Relaxed structures: TiNi5Si

One point defect at a time was put into TiNi5Si: Si-on-Ti antisite; Ni-on-Ti antisite; Ni vacancy (11-fold site). The perfect cell has 28 atoms. Its lattice was held, and the atoms relaxed.

TiNi5Si (P4/mmm), relaxed in r2SCAN:
{"group": "P4/mmm", "cell": {"a": 3.624, "c": 6.24}, "sites": [["Ni", "1c", 0.5, 0.5, 0], ["Ni", "4i", 0, 0.5, 0.2818], ["Si", "1d", 0.5, 0.5, 0.5], ["Ti", "1a", 0, 0, 0]]}

TiNi5Si (P4/mmm), relaxed in PBEsol:
{"group": "P4/mmm", "cell": {"a": 3.613, "c": 6.223}, "sites": [["Ni", "1c", 0.5, 0.5, 0], ["Ni", "4i", 0, 0.5, 0.2811], ["Si", "1d", 0.5, 0.5, 0.5], ["Ti", "1a", 0, 0, 0]]}

A neutral Si-on-Ti antisite in TiNi5Si (P4/mmm), 28-atom cell, relaxed in r2SCAN:
{"group": "I4/mmm", "cell": {"a": 7.249, "c": 12.48}, "sites": [["Ni", "8h", 0.2483, 0.2483, 0], ["Ni", "16n", 0, 0.2447, 0.1386], ["Ni", "16n", 0, 0.2514, 0.3586], ["Si", "2a", 0, 0, 0], ["Si", "8f", 0.25, 0.25, 0.25], ["Ti", "2b", 0, 0, 0.5], ["Ti", "4c", 0, 0.5, 0]]}

A neutral Si-on-Ti antisite in TiNi5Si (P4/mmm), 28-atom cell, relaxed in PBEsol:
{"group": "I4/mmm", "cell": {"a": 7.226, "c": 12.447}, "sites": [["Ni", "8h", 0.249, 0.249, 0], ["Ni", "16n", 0, 0.2449, 0.1383], ["Ni", "16n", 0, 0.2515, 0.3589], ["Si", "2a", 0, 0, 0], ["Si", "8f", 0.25, 0.25, 0.25], ["Ti", "2b", 0, 0, 0.5], ["Ti", "4c", 0, 0.5, 0]]}

A neutral Ni-on-Ti antisite in TiNi5Si (P4/mmm), 28-atom cell, spin-polarized, relaxed in r2SCAN:
{"group": "I4/mmm", "cell": {"a": 7.249, "c": 12.48}, "sites": [["Ni", "2a", 0, 0, 0], ["Ni", "8h", 0.2494, 0.2494, 0], ["Ni", "16n", 0, 0.2452, 0.1395], ["Ni", "16n", 0, 0.2512, 0.3582], ["Si", "8f", 0.25, 0.25, 0.25], ["Ti", "2b", 0, 0, 0.5], ["Ti", "4c", 0, 0.5, 0]]}

A neutral Ni-on-Ti antisite in TiNi5Si (P4/mmm), 28-atom cell, spin-polarized, relaxed in PBEsol:
{"group": "I4/mmm", "cell": {"a": 7.226, "c": 12.447}, "sites": [["Ni", "2a", 0, 0, 0], ["Ni", "8h", 0.2493, 0.2493, 0], ["Ni", "16n", 0, 0.2438, 0.1389], ["Ni", "16n", 0, 0.2515, 0.3585], ["Si", "8f", 0.25, 0.25, 0.25], ["Ti", "2b", 0, 0, 0.5], ["Ti", "4c", 0, 0.5, 0]]}

A neutral Ni vacancy (11-fold site) in TiNi5Si (P4/mmm), 28-atom cell, relaxed in r2SCAN:
27
Lattice="0 7.2487 0 -7.2487 0 0 3.6243 3.6243 6.2398" pbc="T T T"
Ti -3.624 0.004 0
Ni -5.441 1.812 0.015
Ni -1.808 1.812 0.015
Ti -3.624 3.62 0
Ti 0 3.608 0.037
Ni -5.453 5.436 0
Ni -1.796 5.436 0
Ti 0 7.265 0.037
Ni -3.624 1.812 1.765
Ni -5.413 3.637 1.761
Ni -1.836 3.637 1.761
Ni -3.624 5.436 1.759
Ni 0 5.436 1.765
Ni -5.413 7.236 1.761
Ni -1.836 7.236 1.761
Si -1.733 1.812 3.05
Si 1.733 1.812 3.05
Si -1.815 5.436 3.134
Si 1.815 5.436 3.134
Ni -1.817 3.608 4.472
Ni 1.817 3.608 4.472
Ni -3.624 5.436 4.504
Ni 0 5.436 4.474
Ni -1.817 7.265 4.472
Ni 1.817 7.265 4.472
Ni -3.624 9.061 4.466
Ni 0 9.061 4.508

A neutral Ni vacancy (11-fold site) in TiNi5Si (P4/mmm), 28-atom cell, relaxed in PBEsol:
27
Lattice="0 7.226 0 -7.226 0 0 3.613 3.613 6.2234" pbc="T T T"
Ti -3.613 0.008 0.002
Ni -5.425 1.806 0.019
Ni -1.801 1.806 0.019
Ti -3.613 3.605 0.002
Ti 0 3.599 0.034
Ni -5.437 5.419 0
Ni -1.788 5.419 0
Ti 0 7.24 0.034
Ni -3.613 5.419 1.749
Ni -3.613 1.806 1.766
Ni -5.395 3.63 1.752
Ni -1.831 3.63 1.752
Ni 0 5.419 1.757
Ni -5.395 7.209 1.752
Ni -1.831 7.209 1.752
Si -1.701 1.806 3.028
Si 1.701 1.806 3.028
Si -1.81 5.419 3.128
Si 1.81 5.419 3.128
Ni -3.613 9.032 4.449
Ni -1.812 3.594 4.463
Ni 1.812 3.594 4.463
Ni -3.613 5.419 4.498
Ni 0 5.419 4.469
Ni -1.812 7.245 4.463
Ni 1.812 7.245 4.463
Ni 0 9.032 4.513
